Relaxed structures: GaAl4N5

A uniaxial stress strained GaAl4N5 along [010]. Positive strain is tensile. The atoms and the rest of the lattice relaxed, so that the only stress is the imposed one.

GaAl4N5 (Immm), relaxed in r2SCAN (VASP):
{"group": "Immm", "cell": {"a": 2.881, "b": 4.075, "c": 14.418}, "sites": [["Al", "4j", 0, 0.5, 0.2013], ["Al", "4j", 0, 0.5, 0.3986], ["Ga", "2d", 0, 0.5, 0], ["N", "2a", 0, 0, 0], ["N", "4i", 0, 0, 0.1999], ["N", "4i", 0, 0, 0.3957]]}

GaAl4N5 (Immm), -3% uniaxial strain along [010], relaxed in r2SCAN (VASP):
{"group": "Immm", "cell": {"a": 2.908, "b": 3.952, "c": 14.556}, "sites": [["Al", "4j", 0, 0.5, 0.2011], ["Al", "4j", 0, 0.5, 0.3983], ["Ga", "2d", 0, 0.5, 0], ["N", "2a", 0, 0, 0], ["N", "4i", 0, 0, 0.2], ["N", "4i", 0, 0, 0.3955]]}

GaAl4N5 (Immm), -3% uniaxial strain along [010], relaxed in PBEsol (VASP):
{"group": "Immm", "cell": {"a": 2.914, "b": 3.959, "c": 14.583}, "sites": [["Al", "4j", 0, 0.5, 0.2011], ["Al", "4j", 0, 0.5, 0.3984], ["Ga", "2d", 0, 0.5, 0], ["N", "2a", 0, 0, 0], ["N", "4i", 0, 0, 0.2], ["N", "4i", 0, 0, 0.3957]]}

GaAl4N5 (Immm), -1.5% uniaxial strain along [010], relaxed in r2SCAN (VASP):
{"group": "Immm", "cell": {"a": 2.894, "b": 4.013, "c": 14.484}, "sites": [["Al", "4j", 0, 0.5, 0.2012], ["Al", "4j", 0, 0.5, 0.3985], ["Ga", "2d", 0, 0.5, 0], ["N", "2a", 0, 0, 0], ["N", "4i", 0, 0, 0.1999], ["N", "4i", 0, 0, 0.3956]]}

GaAl4N5 (Immm), -1.5% uniaxial strain along [010], relaxed in PBEsol (VASP):
{"group": "Immm", "cell": {"a": 2.9, "b": 4.021, "c": 14.512}, "sites": [["Al", "4j", 0, 0.5, 0.2012], ["Al", "4j", 0, 0.5, 0.3986], ["Ga", "2d", 0, 0.5, 0], ["N", "2a", 0, 0, 0], ["N", "4i", 0, 0, 0.1999], ["N", "4i", 0, 0, 0.3958]]}

GaAl4N5 (Immm), +1.5% uniaxial strain along [010], relaxed in r2SCAN (VASP):
{"group": "Immm", "cell": {"a": 2.869, "b": 4.136, "c": 14.356}, "sites": [["Al", "4j", 0, 0.5, 0.2013], ["Al", "4j", 0, 0.5, 0.3988], ["Ga", "2d", 0, 0.5, 0], ["N", "2a", 0, 0, 0], ["N", "4i", 0, 0, 0.1999], ["N", "4i", 0, 0, 0.3958]]}

GaAl4N5 (Immm), +1.5% uniaxial strain along [010], relaxed in PBEsol (VASP):
{"group": "Immm", "cell": {"a": 2.875, "b": 4.143, "c": 14.385}, "sites": [["Al", "4j", 0, 0.5, 0.2013], ["Al", "4j", 0, 0.5, 0.399], ["Ga", "2d", 0, 0.5, 0], ["N", "2a", 0, 0, 0], ["N", "4i", 0, 0, 0.1999], ["N", "4i", 0, 0, 0.396]]}

GaAl4N5 (Immm), +3% uniaxial strain along [010], relaxed in r2SCAN (VASP):
{"group": "Immm", "cell": {"a": 2.858, "b": 4.197, "c": 14.299}, "sites": [["Al", "4j", 0, 0.5, 0.2014], ["Al", "4j", 0, 0.5, 0.3989], ["Ga", "2d", 0, 0.5, 0], ["N", "2a", 0, 0, 0], ["N", "4i", 0, 0, 0.1998], ["N", "4i", 0, 0, 0.3958]]}

GaAl4N5 (Immm), +3% uniaxial strain along [010], relaxed in PBEsol (VASP):
{"group": "Immm", "cell": {"a": 2.864, "b": 4.204, "c": 14.329}, "sites": [["Al", "4j", 0, 0.5, 0.2014], ["Al", "4j", 0, 0.5, 0.3991], ["Ga", "2d", 0, 0.5, 0], ["N", "2a", 0, 0, 0], ["N", "4i", 0, 0, 0.1998], ["N", "4i", 0, 0, 0.396]]}

GaAl4N5 (Immm), +3% uniaxial strain along [010], other dimensions held, relaxed in r2SCAN (VASP):
{"group": "Immm", "cell": {"a": 2.881, "b": 4.197, "c": 14.418}, "sites": [["Al", "4j", 0, 0.5, 0.2013], ["Al", "4j", 0, 0.5, 0.3989], ["Ga", "2d", 0, 0.5, 0], ["N", "2a", 0, 0, 0], ["N", "4i", 0, 0, 0.1998], ["N", "4i", 0, 0, 0.3958]]}

GaAl4N5 (Immm), +3% uniaxial strain along [010], other dimensions held, relaxed in PBEsol (VASP):
{"group": "Immm", "cell": {"a": 2.887, "b": 4.204, "c": 14.446}, "sites": [["Al", "4j", 0, 0.5, 0.2013], ["Al", "4j", 0, 0.5, 0.399], ["Ga", "2d", 0, 0.5, 0], ["N", "2a", 0, 0, 0], ["N", "4i", 0, 0, 0.1999], ["N", "4i", 0, 0, 0.396]]}
